Relaxed structures: Ti2Pt2Ni2InAl

Hydrostatic pressure was applied to Ti2Pt2Ni2InAl. The atoms and the lattice relaxed at each pressure.

Ti2Pt2Ni2InAl (P-4m2), relaxed in optB88-vdW (VASP):
{"group": "P-4m2", "cell": {"a": 4.274, "c": 6.553}, "sites": [["Al", "1d", 0, 0, 0.5], ["In", "1b", 0.5, 0.5, 0], ["Ni", "2g", 0, 0.5, 0.7232], ["Pt", "2g", 0, 0.5, 0.2722], ["Ti", "1a", 0, 0, 0], ["Ti", "1c", 0.5, 0.5, 0.5]]}

Ti2Pt2Ni2InAl (P-4m2), relaxed in vdW-DF3-opt2 (Quantum ESPRESSO):
{"group": "P-4m2", "cell": {"a": 4.241, "c": 6.524}, "sites": [["Al", "1d", 0, 0, 0.5], ["In", "1b", 0.5, 0.5, 0], ["Ni", "2g", 0, 0.5, 0.7237], ["Pt", "2g", 0, 0.5, 0.2711], ["Ti", "1a", 0, 0, 0], ["Ti", "1c", 0.5, 0.5, 0.5]]}

Ti2Pt2Ni2InAl (P-4m2), relaxed in r2SCAN+SOC (our DFT code):
{"group": "P-4m2", "cell": {"a": 4.243, "c": 6.506}, "sites": [["Al", "1d", 0, 0, 0.5], ["In", "1b", 0.5, 0.5, 0], ["Ni", "2g", 0, 0.5, 0.7216], ["Pt", "2g", 0, 0.5, 0.2703], ["Ti", "1a", 0, 0, 0], ["Ti", "1c", 0.5, 0.5, 0.5]]}

Ti2Pt2Ni2InAl (P-4m2), at 3 GPa, relaxed in r2SCAN (our DFT code):
{"group": "P-4m2", "cell": {"a": 4.217, "c": 6.489}, "sites": [["Al", "1d", 0, 0, 0.5], ["In", "1b", 0.5, 0.5, 0], ["Ni", "2g", 0, 0.5, 0.7236], ["Pt", "2g", 0, 0.5, 0.2708], ["Ti", "1a", 0, 0, 0], ["Ti", "1c", 0.5, 0.5, 0.5]]}

Ti2Pt2Ni2InAl (P-4m2), at 3 GPa, relaxed in PBEsol (our DFT code):
{"group": "P-4m2", "cell": {"a": 4.186, "c": 6.496}, "sites": [["Al", "1d", 0, 0, 0.5], ["In", "1b", 0.5, 0.5, 0], ["Ni", "2g", 0, 0.5, 0.7243], ["Pt", "2g", 0, 0.5, 0.2707], ["Ti", "1a", 0, 0, 0], ["Ti", "1c", 0.5, 0.5, 0.5]]}

Ti2Pt2Ni2InAl (P-4m2), at 3 GPa, relaxed in vdW-DF3-opt2 (Quantum ESPRESSO):
{"group": "P-4m2", "cell": {"a": 4.214, "c": 6.5}, "sites": [["Al", "1d", 0, 0, 0.5], ["In", "1b", 0.5, 0.5, 0], ["Ni", "2g", 0, 0.5, 0.7249], ["Pt", "2g", 0, 0.5, 0.271], ["Ti", "1a", 0, 0, 0], ["Ti", "1c", 0.5, 0.5, 0.5]]}

Ti2Pt2Ni2InAl (P-4m2), at 6 GPa, relaxed in r2SCAN (our DFT code):
{"group": "P-4m2", "cell": {"a": 4.193, "c": 6.466}, "sites": [["Al", "1d", 0, 0, 0.5], ["In", "1b", 0.5, 0.5, 0], ["Ni", "2g", 0, 0.5, 0.7246], ["Pt", "2g", 0, 0.5, 0.2706], ["Ti", "1a", 0, 0, 0], ["Ti", "1c", 0.5, 0.5, 0.5]]}

Ti2Pt2Ni2InAl (P-4m2), at 6 GPa, relaxed in PBEsol (our DFT code):
{"group": "P-4m2", "cell": {"a": 4.159, "c": 6.481}, "sites": [["Al", "1d", 0, 0, 0.5], ["In", "1b", 0.5, 0.5, 0], ["Ni", "2g", 0, 0.5, 0.7253], ["Pt", "2g", 0, 0.5, 0.2706], ["Ti", "1a", 0, 0, 0], ["Ti", "1c", 0.5, 0.5, 0.5]]}

Ti2Pt2Ni2InAl (P-4m2), at 6 GPa, relaxed in vdW-DF3-opt2 (Quantum ESPRESSO):
{"group": "P-4m2", "cell": {"a": 4.187, "c": 6.481}, "sites": [["Al", "1d", 0, 0, 0.5], ["In", "1b", 0.5, 0.5, 0], ["Ni", "2g", 0, 0.5, 0.7258], ["Pt", "2g", 0, 0.5, 0.2708], ["Ti", "1a", 0, 0, 0], ["Ti", "1c", 0.5, 0.5, 0.5]]}

Ti2Pt2Ni2InAl (P-4m2), at 9 GPa, relaxed in r2SCAN (our DFT code) (doubtful: two programs disagree under PBEsol):
{"group": "P-4m2", "cell": {"a": 4.17, "c": 6.447}, "sites": [["Al", "1d", 0, 0, 0.5], ["In", "1b", 0.5, 0.5, 0], ["Ni", "2g", 0, 0.5, 0.7254], ["Pt", "2g", 0, 0.5, 0.2705], ["Ti", "1a", 0, 0, 0], ["Ti", "1c", 0.5, 0.5, 0.5]]}

Ti2Pt2Ni2InAl (P-4m2), at 9 GPa, relaxed in PBEsol (our DFT code) (doubtful: two programs disagree under PBEsol):
{"group": "P-4m2", "cell": {"a": 4.134, "c": 6.471}, "sites": [["Al", "1d", 0, 0, 0.5], ["In", "1b", 0.5, 0.5, 0], ["Ni", "2g", 0, 0.5, 0.7262], ["Pt", "2g", 0, 0.5, 0.2704], ["Ti", "1a", 0, 0, 0], ["Ti", "1c", 0.5, 0.5, 0.5]]}

Ti2Pt2Ni2InAl (P-4m2), at 9 GPa, relaxed in optB88-vdW (VASP):
{"group": "P-4m2", "cell": {"a": 4.193, "c": 6.484}, "sites": [["Al", "1d", 0, 0, 0.5], ["In", "1b", 0.5, 0.5, 0], ["Ni", "2g", 0, 0.5, 0.7265], ["Pt", "2g", 0, 0.5, 0.2717], ["Ti", "1a", 0, 0, 0], ["Ti", "1c", 0.5, 0.5, 0.5]]}

Ti2Pt2Ni2InAl (P-4m2), at 9 GPa, relaxed in vdW-DF3-opt2 (Quantum ESPRESSO):
{"group": "P-4m2", "cell": {"a": 4.162, "c": 6.466}, "sites": [["Al", "1d", 0, 0, 0.5], ["In", "1b", 0.5, 0.5, 0], ["Ni", "2g", 0, 0.5, 0.7267], ["Pt", "2g", 0, 0.5, 0.2706], ["Ti", "1a", 0, 0, 0], ["Ti", "1c", 0.5, 0.5, 0.5]]}

Ti2Pt2Ni2InAl (P-4m2), at 9 GPa, relaxed in r2SCAN+SOC (our DFT code):
{"group": "P-4m2", "cell": {"a": 4.17, "c": 6.44}, "sites": [["Al", "1d", 0, 0, 0.5], ["In", "1b", 0.5, 0.5, 0], ["Ni", "2g", 0, 0.5, 0.7248], ["Pt", "2g", 0, 0.5, 0.2701], ["Ti", "1a", 0, 0, 0], ["Ti", "1c", 0.5, 0.5, 0.5]]}

Ti2Pt2Ni2InAl (P-4m2), at 9 GPa, relaxed in HSE06 (our DFT code):
{"group": "P-4m2", "cell": {"a": 4.193, "c": 6.352}, "sites": [["Al", "1d", 0, 0, 0.5], ["In", "1b", 0.5, 0.5, 0], ["Ni", "2g", 0, 0.5, 0.7224], ["Pt", "2g", 0, 0.5, 0.268], ["Ti", "1a", 0, 0, 0], ["Ti", "1c", 0.5, 0.5, 0.5]]}
